Relaxed structures: TaMoS4

One point defect at a time was put into TaMoS4: Mo vacancy; Ta-on-Mo antisite. The perfect cell has 24 atoms. Its lattice was held, and the atoms relaxed.

A neutral Mo vacancy in TaMoS4 (P-6m2), 24-atom cell, relaxed in r2SCAN+D3(BJ) (VASP):
{"group": "P-6m2", "cell": {"a": 6.496, "c": 12.258}, "sites": [["Mo", "3k", 0.0136, 0.5068, 0.5], ["S", "2g", 0, 0, 0.1275], ["S", "2i", "2/3", "1/3", 0.378], ["S", "6n", 0.1731, 0.3461, 0.3749], ["S", "6n", 0.5004, 0.0008, 0.1289], ["Ta", "1e", "2/3", "1/3", 0], ["Ta", "3j", 0.1682, 0.3364, 0]]}

A neutral Ta-on-Mo antisite in TaMoS4 (P-6m2), 24-atom cell, relaxed in r2SCAN+D3(BJ) (VASP):
{"group": "P-6m2", "cell": {"a": 6.496, "c": 12.258}, "sites": [["Mo", "3k", 0.1664, 0.3328, 0.5], ["S", "2h", "1/3", "2/3", 0.3763], ["S", "2i", "2/3", "1/3", 0.1283], ["S", "6n", 0.1668, 0.3335, 0.1286], ["S", "6n", 0.3292, 0.1646, 0.3748], ["Ta", "1c", "1/3", "2/3", 0], ["Ta", "1f", "2/3", "1/3", 0.5], ["Ta", "3j", 0.3332, 0.1666, 0]]}
